Relaxed structures: Cs4Cu4Te3Se

A uniaxial stress strained Cs4Cu4Te3Se along [100]. Positive strain is tensile. Indices refer to the conventional cell of the ordered crystal (Cm). The atoms and the rest of the lattice relaxed, so that the only stress is the imposed one.

Cs4Cu4Te3Se (Cm), relaxed in r2SCAN (our DFT code):
{"group": "Cm", "cell": {"a": 11.64, "b": 10.498, "c": 8.576, "beta": 109.86}, "sites": [["Cs", "2a", 0.4402, 0.5, 0.2613], ["Cs", "2a", 0.4511, 0, 0.3033], ["Cs", "4b", 0.3079, 0.2486, 0.7318], ["Cu", "4b", 0.1219, 0.3757, 0.9924], ["Cu", "4b", 0.125, 0.1244, 0.9946], ["Se", "2a", 0.0662, 0.5, 0.7621], ["Te", "2a", 0.0582, 0, 0.738], ["Te", "4b", 0.1873, 0.2506, 0.2489]]}

Cs4Cu4Te3Se (Cm), relaxed in PBEsol+D3 (SIESTA):
{"group": "Cm", "cell": {"a": 11.39, "b": 10.153, "c": 8.353, "beta": 110.24}, "sites": [["Cs", "2a", 0.4362, 0.5, 0.2466], ["Cs", "2a", 0.4508, 0, 0.2983], ["Cs", "4b", 0.3099, 0.2462, 0.7414], ["Cu", "4b", 0.1215, 0.3748, 0.993], ["Cu", "4b", 0.1255, 0.1241, 0.9937], ["Se", "2a", 0.0656, 0.5, 0.7501], ["Te", "2a", 0.0514, 0, 0.7221], ["Te", "4b", 0.1911, 0.2494, 0.2633]]}

Cs4Cu4Te3Se (Cm), -1.5% uniaxial strain along [100], relaxed in r2SCAN (our DFT code):
{"group": "Cm", "cell": {"a": 11.464, "b": 10.562, "c": 8.582, "beta": 109.54}, "sites": [["Cs", "2a", 0.4407, 0.5, 0.263], ["Cs", "2a", 0.4514, 0, 0.3045], ["Cs", "4b", 0.3075, 0.2488, 0.7303], ["Cu", "4b", 0.1217, 0.3759, 0.9925], ["Cu", "4b", 0.1252, 0.1243, 0.9947], ["Se", "2a", 0.0663, 0.5, 0.7633], ["Te", "2a", 0.0586, 0, 0.7393], ["Te", "4b", 0.187, 0.2507, 0.2474]]}

Cs4Cu4Te3Se (Cm), -1.5% uniaxial strain along [100], relaxed in PBEsol (our DFT code):
{"group": "Cm", "cell": {"a": 11.255, "b": 10.403, "c": 8.459, "beta": 109.48}, "sites": [["Cs", "2a", 0.4409, 0.5, 0.2631], ["Cs", "2a", 0.451, 0, 0.3029], ["Cs", "4b", 0.3075, 0.2488, 0.7306], ["Cu", "4b", 0.1218, 0.3756, 0.9923], ["Cu", "4b", 0.1252, 0.1245, 0.9949], ["Se", "2a", 0.0654, 0.5, 0.76], ["Te", "2a", 0.0578, 0, 0.7363], ["Te", "4b", 0.188, 0.2509, 0.251]]}

Cs4Cu4Te3Se (Cm), -1.5% uniaxial strain along [100], relaxed in PBEsol+D3 (SIESTA):
{"group": "Cm", "cell": {"a": 11.218, "b": 10.215, "c": 8.36, "beta": 109.95}, "sites": [["Cs", "2a", 0.4366, 0.5, 0.2476], ["Cs", "2a", 0.452, 0, 0.3003], ["Cs", "4b", 0.3093, 0.2461, 0.7399], ["Cu", "4b", 0.1213, 0.3749, 0.9936], ["Cu", "4b", 0.1256, 0.124, 0.9934], ["Se", "2a", 0.0654, 0.5, 0.7518], ["Te", "2a", 0.051, 0, 0.7229], ["Te", "4b", 0.1913, 0.2489, 0.2619]]}

Cs4Cu4Te3Se (Cm), -3% uniaxial strain along [100], relaxed in r2SCAN (our DFT code):
{"group": "Cm", "cell": {"a": 11.29, "b": 10.633, "c": 8.587, "beta": 109.22}, "sites": [["Cs", "2a", 0.4413, 0.5, 0.265], ["Cs", "2a", 0.4517, 0, 0.3059], ["Cs", "4b", 0.3071, 0.2491, 0.7287], ["Cu", "4b", 0.1216, 0.3763, 0.9926], ["Cu", "4b", 0.1254, 0.1241, 0.9948], ["Se", "2a", 0.0664, 0.5, 0.7645], ["Te", "2a", 0.0592, 0, 0.7407], ["Te", "4b", 0.1866, 0.2508, 0.2458]]}

Cs4Cu4Te3Se (Cm), -3% uniaxial strain along [100], relaxed in PBEsol (our DFT code):
{"group": "Cm", "cell": {"a": 11.083, "b": 10.465, "c": 8.467, "beta": 109.15}, "sites": [["Cs", "2a", 0.4414, 0.5, 0.2651], ["Cs", "2a", 0.4512, 0, 0.3044], ["Cs", "4b", 0.3071, 0.2491, 0.7289], ["Cu", "4b", 0.1217, 0.3759, 0.9924], ["Cu", "4b", 0.1254, 0.1244, 0.995], ["Se", "2a", 0.0656, 0.5, 0.7612], ["Te", "2a", 0.0584, 0, 0.7377], ["Te", "4b", 0.1875, 0.2509, 0.2495]]}

Cs4Cu4Te3Se (Cm), -3% uniaxial strain along [100], relaxed in PBEsol+D3 (SIESTA):
{"group": "Cm", "cell": {"a": 11.047, "b": 10.285, "c": 8.366, "beta": 109.58}, "sites": [["Cs", "2a", 0.4368, 0.5, 0.2494], ["Cs", "2a", 0.4525, 0, 0.3024], ["Cs", "4b", 0.3089, 0.2466, 0.738], ["Cu", "4b", 0.1211, 0.3749, 0.9937], ["Cu", "4b", 0.1259, 0.1237, 0.9933], ["Se", "2a", 0.0656, 0.5, 0.7534], ["Te", "2a", 0.0518, 0, 0.7242], ["Te", "4b", 0.1907, 0.2488, 0.2602]]}

Cs4Cu4Te3Se (Cm), -4.5% uniaxial strain along [100], relaxed in r2SCAN (our DFT code):
{"group": "Cm", "cell": {"a": 11.115, "b": 10.709, "c": 8.593, "beta": 108.91}, "sites": [["Cs", "2a", 0.4419, 0.5, 0.2672], ["Cs", "2a", 0.4519, 0, 0.3073], ["Cs", "4b", 0.3066, 0.2494, 0.727], ["Cu", "4b", 0.1214, 0.3767, 0.9927], ["Cu", "4b", 0.1257, 0.1239, 0.995], ["Se", "2a", 0.0665, 0.5, 0.7656], ["Te", "2a", 0.0599, 0, 0.7422], ["Te", "4b", 0.1861, 0.2509, 0.2442]]}

Cs4Cu4Te3Se (Cm), -4.5% uniaxial strain along [100], relaxed in PBEsol (our DFT code):
{"group": "Cm", "cell": {"a": 10.912, "b": 10.533, "c": 8.475, "beta": 108.83}, "sites": [["Cs", "2a", 0.4421, 0.5, 0.2673], ["Cs", "2a", 0.4515, 0, 0.306], ["Cs", "4b", 0.3066, 0.2494, 0.727], ["Cu", "4b", 0.1215, 0.3761, 0.9925], ["Cu", "4b", 0.1256, 0.1243, 0.9951], ["Se", "2a", 0.0657, 0.5, 0.7625], ["Te", "2a", 0.0591, 0, 0.7392], ["Te", "4b", 0.1871, 0.251, 0.2479]]}

Cs4Cu4Te3Se (Cm), -4.5% uniaxial strain along [100], relaxed in PBEsol+D3 (SIESTA):
{"group": "Cm", "cell": {"a": 10.876, "b": 10.356, "c": 8.379, "beta": 109.32}, "sites": [["Cs", "2a", 0.4377, 0.5, 0.2518], ["Cs", "2a", 0.4535, 0, 0.3046], ["Cs", "4b", 0.308, 0.2468, 0.7357], ["Cu", "4b", 0.1209, 0.3751, 0.9937], ["Cu", "4b", 0.1262, 0.1236, 0.9935], ["Se", "2a", 0.0654, 0.5, 0.7548], ["Te", "2a", 0.0518, 0, 0.7258], ["Te", "4b", 0.1908, 0.2488, 0.2585]]}

Cs4Cu4Te3Se (Cm), -4.5% uniaxial strain along [100], other dimensions held, relaxed in r2SCAN (our DFT code):
{"group": "Cm", "cell": {"a": 11.115, "b": 10.499, "c": 8.532, "beta": 109.03}, "sites": [["Cs", "2a", 0.4412, 0.5, 0.265], ["Cs", "2a", 0.4524, 0, 0.3085], ["Cs", "4b", 0.3067, 0.2493, 0.7272], ["Cu", "4b", 0.1212, 0.3759, 0.9927], ["Cu", "4b", 0.1259, 0.1242, 0.9946], ["Se", "2a", 0.0657, 0.5, 0.7626], ["Te", "2a", 0.0588, 0, 0.7381], ["Te", "4b", 0.1872, 0.2505, 0.2483]]}

Cs4Cu4Te3Se (Cm), -4.5% uniaxial strain along [100], other dimensions held, relaxed in PBEsol (our DFT code):
{"group": "Cm", "cell": {"a": 10.912, "b": 10.347, "c": 8.408, "beta": 108.97}, "sites": [["Cs", "2a", 0.4414, 0.5, 0.2648], ["Cs", "2a", 0.452, 0, 0.307], ["Cs", "4b", 0.3066, 0.2493, 0.7275], ["Cu", "4b", 0.1212, 0.3756, 0.9926], ["Cu", "4b", 0.1259, 0.1243, 0.9948], ["Se", "2a", 0.0648, 0.5, 0.7593], ["Te", "2a", 0.0579, 0, 0.7351], ["Te", "4b", 0.1882, 0.2507, 0.252]]}

Cs4Cu4Te3Se (Cm), -4.5% uniaxial strain along [100], other dimensions held, relaxed in PBEsol+D3 (SIESTA):
{"group": "Cm", "cell": {"a": 10.876, "b": 10.154, "c": 8.314, "beta": 109.49}, "sites": [["Cs", "2a", 0.4473, 0.5, 0.2474], ["Cs", "2a", 0.4706, 0, 0.3085], ["Cs", "4b", 0.2969, 0.2407, 0.7359], ["Cu", "4b", 0.1212, 0.3744, 0.9962], ["Cu", "4b", 0.1237, 0.1235, 0.9907], ["Se", "2a", 0.0518, 0.5, 0.7542], ["Te", "2a", 0.0293, 0, 0.7204], ["Te", "4b", 0.2087, 0.2457, 0.2619]]}
